Relaxed structures: Ag2F

A uniaxial stress strained Ag2F along [1-100]. Positive strain is tensile. The atoms and the rest of the lattice relaxed, so that the only stress is the imposed one.

Ag2F (P-3m1), relaxed in RPBE (SIESTA):
{"group": "P-3m1", "cell": {"a": 3.152, "c": 5.798}, "sites": [["Ag", "2d", "1/3", "2/3", 0.6947], ["F", "1a", 0, 0, 0]]}

Ag2F (P-3m1), -1% uniaxial strain along [1-100], relaxed in PBEsol (our DFT code):
{"group": "C2/m", "cell": {"a": 5.048, "b": 2.959, "c": 5.755, "beta": 90.44}, "sites": [["Ag", "4i", 0.1669, 0.5, 0.3082], ["F", "2a", 0, 0, 0]]}

Ag2F (P-3m1), -1% uniaxial strain along [1-100], relaxed in r2SCAN (our DFT code):
{"group": "C2/m", "cell": {"a": 5.135, "b": 3.011, "c": 5.732, "beta": 90.38}, "sites": [["Ag", "4i", 0.167, 0.5, 0.3068], ["F", "2a", 0, 0, 0]]}

Ag2F (P-3m1), -1% uniaxial strain along [1-100], relaxed in RPBE (SIESTA):
{"group": "C2/m", "cell": {"a": 5.403, "b": 3.168, "c": 5.808, "beta": 90.37}, "sites": [["Ag", "4i", 0.1673, 0.5, 0.3053], ["F", "2a", 0, 0, 0]]}

Ag2F (P-3m1), +1% uniaxial strain along [1-100], relaxed in PBEsol (our DFT code):
{"group": "C2/m", "cell": {"a": 5.15, "b": 2.932, "c": 5.73, "beta": 90.34}, "sites": [["Ag", "4i", 0.1663, 0.5, 0.6917], ["F", "2a", 0, 0, 0]]}

Ag2F (P-3m1), +1% uniaxial strain along [1-100], relaxed in r2SCAN (our DFT code):
{"group": "C2/m", "cell": {"a": 5.239, "b": 2.981, "c": 5.709, "beta": 90.35}, "sites": [["Ag", "4i", 0.1664, 0.5, 0.6932], ["F", "2a", 0, 0, 0]]}

Ag2F (P-3m1), +1% uniaxial strain along [1-100], relaxed in RPBE (SIESTA):
{"group": "C2/m", "cell": {"a": 5.513, "b": 3.135, "c": 5.789, "beta": 90.36}, "sites": [["Ag", "4i", 0.1661, 0.5, 0.6947], ["F", "2a", 0, 0, 0]]}

Ag2F (P-3m1), +2% uniaxial strain along [1-100], relaxed in PBEsol (our DFT code):
{"group": "C2/m", "cell": {"a": 5.201, "b": 2.921, "c": 5.715, "beta": 90.67}, "sites": [["Ag", "4i", 0.166, 0.5, 0.6916], ["F", "2a", 0, 0, 0]]}

Ag2F (P-3m1), +2% uniaxial strain along [1-100], relaxed in r2SCAN (our DFT code):
{"group": "C2/m", "cell": {"a": 5.291, "b": 2.969, "c": 5.695, "beta": 90.69}, "sites": [["Ag", "4i", 0.1661, 0.5, 0.6931], ["F", "2a", 0, 0, 0]]}

Ag2F (P-3m1), +2% uniaxial strain along [1-100], relaxed in RPBE (SIESTA):
{"group": "C2/m", "cell": {"a": 5.568, "b": 3.126, "c": 5.773, "beta": 90.53}, "sites": [["Ag", "4i", 0.1655, 0.5, 0.6946], ["F", "2a", 0, 0, 0]]}

Ag2F (P-3m1), +2% uniaxial strain along [1-100], other dimensions held, relaxed in PBEsol (our DFT code):
{"group": "C2/m", "cell": {"a": 5.201, "b": 2.944, "c": 5.743, "beta": 90.0}, "sites": [["Ag", "4i", 0.1653, 0.5, 0.3085], ["F", "2a", 0, 0, 0]]}

Ag2F (P-3m1), +2% uniaxial strain along [1-100], other dimensions held, relaxed in r2SCAN (our DFT code):
{"group": "C2/m", "cell": {"a": 5.291, "b": 2.995, "c": 5.721, "beta": 90.0}, "sites": [["Ag", "4i", 0.1655, 0.5, 0.3069], ["F", "2a", 0, 0, 0]]}

Ag2F (P-3m1), +2% uniaxial strain along [1-100], other dimensions held, relaxed in RPBE (SIESTA):
{"group": "C2/m", "cell": {"a": 5.568, "b": 3.151, "c": 5.799, "beta": 90.0}, "sites": [["Ag", "4i", 0.1654, 0.5, 0.3053], ["F", "2a", 0, 0, 0]]}
